Relaxed structures from a DFT study of F on As's site in InAs (F-43m); F relaxed off the site

They can include metastable forms, forms that only their symmetry keeps from distorting, and reference structures, such as a clean host or a free molecule. Many lattices were held, and may come from another functional.

A supercell with the defect (31 As, 1 F and 32 In atoms, charge +2), relaxed in r2SCAN:
64
Lattice="0 12.2627 0 -12.2627 0 0 0 0 12.2627" pbc="T T T"
In -12.245 6.185 0.02
In -6.094 12.256 0.01
In -12.204 12.128 0.062
F -10.729 0.71 1.532
As -4.597 1.543 1.531
As -1.56 4.636 1.493
As -10.729 7.709 1.533
As -4.597 7.695 1.532
As -7.66 10.717 1.481
As -7.634 4.636 1.574
As -1.536 10.717 1.586
In -9.217 6.184 3.049
In -9.258 12.129 3.008
In -6.132 3.037 3.077
In -3.113 6.145 3.082
In -6.144 9.206 3.076
In -0.038 9.153 3.105
In -3.107 12.257 3.059
In -0.297 3.348 3.364
As -7.757 1.51 4.504
As -1.57 1.487 4.637
As -10.688 4.635 4.627
As -4.617 4.584 4.603
As -1.56 7.636 4.628
As -7.664 7.665 4.597
As -10.782 10.717 4.603
As -4.608 10.732 4.603
In -6.176 0.003 6.09
In -9.186 3.037 6.132
In -6.132 6.136 6.133
In -9.188 9.208 6.12
In -3.078 9.202 6.145
In -3.102 3.069 6.169
In -0.014 6.144 6.18
In -12.256 12.257 6.173
As -7.658 4.584 7.645
As -10.727 1.543 7.664
As -4.598 1.491 7.665
As -1.536 4.583 7.684
As -10.728 7.695 7.664
As -4.596 7.66 7.663
As -7.659 10.732 7.655
As -1.536 10.732 7.675
In -3.023 0.003 9.243
In -0.01 3.036 9.199
In -6.098 3.069 9.165
In -9.183 6.146 9.153
In -3.066 6.135 9.199
In -6.117 9.201 9.184
In -0.009 9.206 9.21
In -9.206 12.256 9.161
As -7.627 1.488 10.694
As -10.769 4.636 10.701
As -4.578 4.584 10.725
As -7.633 7.638 10.7
As -1.53 7.666 10.731
As -10.677 10.716 10.726
As -4.588 10.731 10.726
As -1.437 1.51 10.824
In -8.904 3.349 11.971
In -9.16 9.154 12.227
In -3.065 3.037 12.253
In -6.085 6.146 12.25
In -3.053 9.208 12.255

A supercell with the defect (107 As, 1 F and 108 In atoms, charge +2), relaxed in r2SCAN:
216
Lattice="0 18.3941 0 -18.3941 0 0 0 0 18.3941" pbc="T T T"
In -3.083 3.032 0.001
In -18.375 6.196 0.017
In -0.003 12.258 -0.001
In -9.19 15.324 -0.001
In -12.216 18.387 0.01
In -18.338 18.255 0.058
F -16.861 0.708 1.532
As -10.707 1.535 1.528
As -4.621 1.534 1.538
As -7.664 4.601 1.533
As -1.561 4.636 1.493
As -16.86 7.722 1.532
As -10.716 7.679 1.541
As -4.611 7.678 1.523
As -13.787 10.737 1.534
As -7.664 10.74 1.532
As -1.542 10.736 1.533
As -16.862 13.784 1.534
As -10.734 13.801 1.528
As -4.596 13.8 1.539
As -13.794 16.84 1.48
As -7.665 16.858 1.534
As -13.765 4.638 1.571
As -1.537 16.84 1.589
In -15.345 6.196 3.047
In -15.386 18.255 3.01
In -12.245 3.033 3.065
In -6.146 3.072 3.076
In -9.201 6.123 3.067
In -3.101 6.171 3.081
In -12.26 9.206 3.068
In -6.149 9.199 3.071
In -0.017 9.227 3.083
In -3.086 12.249 3.071
In -15.327 12.258 3.069
In -9.202 12.268 3.066
In -12.263 15.325 3.069
In -6.139 15.322 3.068
In -0.023 15.263 3.089
In -9.189 18.387 3.07
In -3.114 18.386 3.059
In -0.3 3.353 3.366
As -13.9 1.521 4.494
As -7.668 1.532 4.603
As -1.574 1.486 4.64
As -16.821 4.636 4.627
As -10.742 4.587 4.595
As -4.604 4.601 4.602
As -13.791 7.666 4.602
As -7.675 7.657 4.6
As -1.539 7.674 4.605
As -16.861 10.736 4.608
As -10.731 10.733 4.6
As -4.614 10.722 4.606
As -13.8 13.798 4.595
As -7.673 13.798 4.602
As -1.557 13.761 4.623
As -16.917 16.84 4.603
As -10.741 16.868 4.591
As -4.608 16.852 4.61
In -12.319 0.002 6.076
In -15.329 3.032 6.149
In -9.205 3.06 6.134
In -12.262 6.126 6.131
In -6.141 6.133 6.139
In -15.324 9.205 6.132
In -9.2 9.198 6.133
In -3.08 9.201 6.146
In -12.262 12.266 6.132
In -6.141 12.264 6.137
In -15.326 15.325 6.132
In -9.205 15.332 6.133
In -3.076 15.318 6.142
In -6.143 18.39 6.135
In -3.107 3.078 6.172
In -0.015 6.171 6.168
In -0.004 12.249 6.152
In -18.387 18.386 6.18
As -10.767 1.521 7.627
As -16.866 1.534 7.687
As -4.614 1.52 7.68
As -13.799 4.586 7.652
As -7.672 4.592 7.664
As -1.536 4.601 7.67
As -16.851 7.678 7.677
As -10.734 7.66 7.66
As -4.606 7.659 7.672
As -13.794 10.733 7.664
As -7.669 10.728 7.667
As -1.54 10.722 7.68
As -16.867 13.8 7.662
As -10.733 13.797 7.663
As -4.608 13.793 7.674
As -13.804 16.868 7.654
As -7.673 16.861 7.667
As -1.544 16.852 7.674
In -9.214 0.006 9.181
In -12.259 3.06 9.188
In -6.141 3.068 9.206
In -0.01 3.072 9.212
In -15.326 6.122 9.192
In -9.197 6.133 9.196
In -3.073 6.133 9.208
In -12.26 9.198 9.193
In -6.135 9.2 9.202
In -0.005 9.199 9.214
In -15.326 12.269 9.192
In -9.198 12.265 9.197
In -3.07 12.265 9.207
In -12.261 15.334 9.189
In -6.137 15.331 9.203
In -0.002 15.323 9.204
In -15.325 18.388 9.207
In -3.069 18.39 9.209
As -13.792 1.533 10.726
As -7.664 1.521 10.73
As -1.537 1.532 10.734
As -16.861 4.6 10.73
As -10.729 4.592 10.722
As -4.598 4.592 10.738
As -13.793 7.657 10.719
As -7.664 7.661 10.73
As -1.534 7.657 10.741
As -16.86 10.74 10.73
As -10.729 10.729 10.726
As -4.6 10.728 10.735
As -13.793 13.8 10.723
As -7.665 13.794 10.731
As -1.536 13.799 10.739
As -16.862 16.858 10.731
As -10.729 16.862 10.724
As -4.601 16.861 10.738
In -15.317 3.073 12.248
In -15.32 9.199 12.244
In -6.115 0.006 12.28
In -9.187 3.068 12.253
In -3.067 3.06 12.271
In -12.253 6.134 12.251
In -6.129 6.133 12.263
In -0.001 6.124 12.267
In -9.191 9.201 12.257
In -3.067 9.198 12.267
In -12.258 12.266 12.254
In -6.13 12.264 12.264
In 0 12.268 12.268
In -15.326 15.324 12.256
In -9.191 15.332 12.258
In -3.067 15.333 12.272
In -12.26 18.391 12.253
In -0.004 18.387 12.254
As -16.857 1.535 13.773
As -10.715 1.522 13.781
As -4.561 1.521 13.833
As -13.791 4.603 13.789
As -7.656 4.592 13.795
As -1.529 4.587 13.808
As -16.869 7.679 13.782
As -10.721 7.66 13.787
As -4.594 7.66 13.8
As -13.789 10.724 13.781
As -7.66 10.728 13.795
As -1.534 10.734 13.797
As -16.856 13.801 13.8
As -10.722 13.794 13.788
As -4.597 13.797 13.799
As -13.786 16.854 13.789
As -7.658 16.863 13.796
As -1.526 16.868 13.807
In 0.001 3.033 15.31
In -12.222 3.08 15.288
In -6.122 3.06 15.325
In -9.185 6.134 15.319
In -3.065 6.126 15.329
In -15.311 6.173 15.291
In -12.246 9.203 15.312
In -6.127 9.198 15.326
In -0.002 9.206 15.326
In -15.324 12.251 15.309
In -9.188 12.265 15.324
In -3.066 12.267 15.328
In -12.254 15.319 15.32
In -6.124 15.334 15.327
In -0.003 15.326 15.329
In -15.338 18.387 15.282
In -9.187 18.391 15.327
In -3.011 0.002 15.385
As -13.754 1.487 16.82
As -16.899 4.637 16.831
As -13.774 13.763 16.84
As -7.66 1.533 16.858
As -10.723 4.603 16.857
As -4.586 4.586 16.865
As -13.788 7.677 16.854
As -7.653 7.657 16.859
As -1.536 7.666 16.857
As -16.863 10.737 16.853
As -10.715 10.724 16.855
As -4.598 10.733 16.86
As -7.657 13.8 16.859
As -1.529 13.798 16.866
As -16.807 16.84 16.86
As -10.723 16.853 16.853
As -4.589 16.868 16.87
As -1.428 1.521 16.965
In -15.029 3.353 18.095
In -9.182 3.073 18.383
In -6.127 6.123 18.392
In -12.225 6.173 18.377
In -15.31 9.229 18.376
In -9.178 9.199 18.386
In -3.066 9.205 18.39
In -12.243 12.25 18.39
In -6.126 12.269 18.392
In -15.307 15.263 18.373
In -3.066 15.325 18.392
In -6.141 18.387 18.391

A supercell with the defect (31 As, 1 F and 32 In atoms, charge +2), relaxed in HSE06 with r2SCAN's correction to the forces for the k-mesh:
64
Lattice="0 12.2189 0 -12.2189 0 0 0 0 12.2189" pbc="T T T"
In -12.202 6.165 0.02
In -12.174 12.069 0.048
In -6.073 12.214 0.008
F -10.694 0.677 1.527
As -4.581 1.535 1.526
As -1.557 4.622 1.488
As -10.69 7.681 1.527
As -4.58 7.668 1.527
As -7.628 10.674 1.476
As -7.605 4.624 1.568
As -1.535 10.674 1.581
In -9.183 6.165 3.038
In -9.213 12.071 3.009
In -3.094 12.215 3.05
In -6.11 3.025 3.063
In -3.104 6.125 3.069
In -0.038 9.121 3.093
In -6.118 9.173 3.065
In -0.312 3.355 3.367
As -7.727 1.504 4.49
As -1.567 1.485 4.623
As -10.651 4.622 4.613
As -4.601 4.567 4.585
As -7.636 7.64 4.582
As -1.554 7.608 4.611
As -10.744 10.674 4.591
As -4.591 10.694 4.587
In -6.151 0.003 6.071
In -9.156 3.025 6.109
In -3.092 3.061 6.148
In -6.11 6.113 6.11
In -9.155 9.174 6.101
In -3.067 9.167 6.122
In -0.013 6.124 6.161
In -12.213 12.214 6.15
As -10.689 1.535 7.637
As -4.582 1.49 7.637
As -7.633 4.568 7.617
As -4.579 7.63 7.636
As -10.689 7.667 7.637
As -7.631 10.693 7.628
As -1.532 10.693 7.646
As -1.529 4.566 7.658
In -6.074 3.062 9.129
In -9.15 6.127 9.119
In -6.094 9.166 9.149
In -9.17 12.215 9.129
In -3.016 0.003 9.206
In -0.007 3.024 9.166
In -3.053 6.112 9.167
In -0.009 9.172 9.173
As -7.597 1.489 10.654
As -10.73 4.623 10.661
As -4.561 4.568 10.689
As -7.605 7.611 10.662
As -1.525 7.64 10.692
As -10.638 10.674 10.683
As -4.572 10.693 10.687
As -1.436 1.503 10.782
In -8.856 3.359 11.912
In -3.054 3.025 12.211
In -6.061 6.127 12.207
In -9.127 9.122 12.183
In -3.045 9.174 12.211

A supercell with the defect (31 As, 1 F and 32 In atoms, charge +2), relaxed in PBEsol with r2SCAN's correction to the forces for the k-mesh:
64
Lattice="0 12.2452 0 -12.2452 0 0 0 0 12.2452" pbc="T T T"
In -12.226 6.181 0.022
In -6.082 12.242 0.01
In -12.184 12.1 0.064
F -10.716 0.706 1.533
As -4.59 1.545 1.53
As -1.562 4.633 1.485
As -10.713 7.707 1.53
As -4.59 7.688 1.53
As -7.644 10.696 1.475
As -7.62 4.635 1.576
As -1.54 10.696 1.588
In -9.206 6.18 3.042
In -9.247 12.102 3.002
In -6.124 3.032 3.075
In -3.109 6.135 3.073
In -0.042 9.138 3.105
In -6.135 9.194 3.073
In -3.106 12.241 3.055
In -0.306 3.352 3.367
As -7.747 1.503 4.495
As -1.573 1.481 4.634
As -10.669 4.633 4.624
As -4.611 4.578 4.597
As -1.561 7.619 4.625
As -7.653 7.653 4.592
As -10.771 10.697 4.602
As -4.603 10.716 4.6
In -6.168 0.008 6.081
In -9.169 3.031 6.12
In -6.122 6.126 6.124
In -9.172 9.196 6.111
In -3.074 9.188 6.135
In -3.096 3.066 6.158
In -0.01 6.134 6.173
In -12.238 12.241 6.167
As -7.648 4.578 7.634
As -7.646 10.717 7.645
As -10.713 1.544 7.652
As -4.592 1.49 7.655
As -1.534 4.576 7.674
As -4.589 7.648 7.652
As -10.711 7.686 7.653
As -1.537 10.716 7.665
In -9.171 6.135 9.139
In -9.193 12.243 9.145
In -3.018 0.007 9.23
In -0.013 3.03 9.187
In -6.09 3.067 9.152
In -3.062 6.125 9.185
In -6.107 9.188 9.17
In -0.01 9.193 9.195
As -7.613 1.485 10.676
As -10.76 4.635 10.683
As -4.571 4.577 10.71
As -7.617 7.621 10.681
As -1.53 7.653 10.714
As -10.658 10.696 10.705
As -4.582 10.717 10.708
As -1.432 1.501 10.81
In -8.885 3.355 11.947
In -3.058 3.031 12.231
In -6.074 6.136 12.235
In -9.14 9.137 12.202
In -3.049 9.196 12.233
